Relaxed structures: TiWNiCu

In TiWNiCu, every Ni atom was replaced by Co, Ir or Pt. Each began in the structure of TiWNiCu, and the atoms and the lattice relaxed within its symmetry.

TiWNiCu (Pm), relaxed in PBEsol:
{"group": "Pm", "cell": {"a": 5.589, "b": 3.244, "c": 5.891, "beta": 90.3}, "sites": [["Cu", "1b", 0.8871, 0.5, 0.4972], ["Cu", "1b", 0.8926, 0.5, 0.0012], ["Ni", "1a", 0.1114, 0, 0.2467], ["Ni", "1a", 0.119, 0, 0.7545], ["Ti", "1a", 0.6512, 0, 0.7486], ["Ti", "1b", 0.3421, 0.5, 0.5014], ["W", "1a", 0.6366, 0, 0.2445], ["W", "1b", 0.3601, 0.5, 0.0059]]}

TiWIrCu (Pm), relaxed in PBEsol:
{"group": "Pm", "cell": {"a": 5.71, "b": 3.404, "c": 5.871, "beta": 90.35}, "sites": [["Cu", "1b", 0.8714, 0.5, 0.5006], ["Cu", "1b", 0.8784, 0.5, 0.9979], ["Ir", "1a", 0.1136, 0, 0.2513], ["Ir", "1a", 0.1219, 0, 0.7502], ["Ti", "1a", 0.6502, 0, 0.7492], ["Ti", "1b", 0.3517, 0.5, 0.5011], ["W", "1a", 0.6445, 0, 0.2444], ["W", "1b", 0.3685, 0.5, 0.0054]]}

TiWPtCu (Pm), relaxed in PBEsol:
{"group": "Pm", "cell": {"a": 5.734, "b": 3.42, "c": 5.917, "beta": 90.26}, "sites": [["Cu", "1b", 0.8711, 0.5, 0.4997], ["Cu", "1b", 0.8762, 0.5, 0.9988], ["Pt", "1a", 0.1101, 0, 0.2504], ["Pt", "1a", 0.1197, 0, 0.7502], ["Ti", "1a", 0.6486, 0, 0.7485], ["Ti", "1b", 0.3566, 0.5, 0.4989], ["W", "1a", 0.6394, 0, 0.2449], ["W", "1b", 0.3783, 0.5, 0.0086]]}

TiWIrCu (Pm), held on the lattice of TiWNiCu, relaxed in r2SCAN:
{"group": "Pm", "cell": {"a": 5.623, "b": 3.249, "c": 5.934, "beta": 90.35}, "sites": [["Cu", "1b", 0.8699, 0.5, 0.5021], ["Cu", "1b", 0.8765, 0.5, 0.9966], ["Ir", "1a", 0.1128, 0, 0.2517], ["Ir", "1a", 0.1192, 0, 0.7496], ["Ti", "1a", 0.6491, 0, 0.7474], ["Ti", "1b", 0.3545, 0.5, 0.5011], ["W", "1a", 0.6448, 0, 0.2466], ["W", "1b", 0.3732, 0.5, 0.005]]}

TiWIrCu (Pm), held on the lattice of TiWNiCu, relaxed in PBEsol:
{"group": "Pm", "cell": {"a": 5.589, "b": 3.244, "c": 5.891, "beta": 90.3}, "sites": [["Cu", "1b", 0.87, 0.5, 0.5029], ["Cu", "1b", 0.8761, 0.5, 0.996], ["Ir", "1a", 0.1131, 0, 0.2523], ["Ir", "1a", 0.1194, 0, 0.7488], ["Ti", "1a", 0.6475, 0, 0.7475], ["Ti", "1b", 0.3566, 0.5, 0.5008], ["W", "1a", 0.6446, 0, 0.2473], ["W", "1b", 0.3727, 0.5, 0.0044]]}
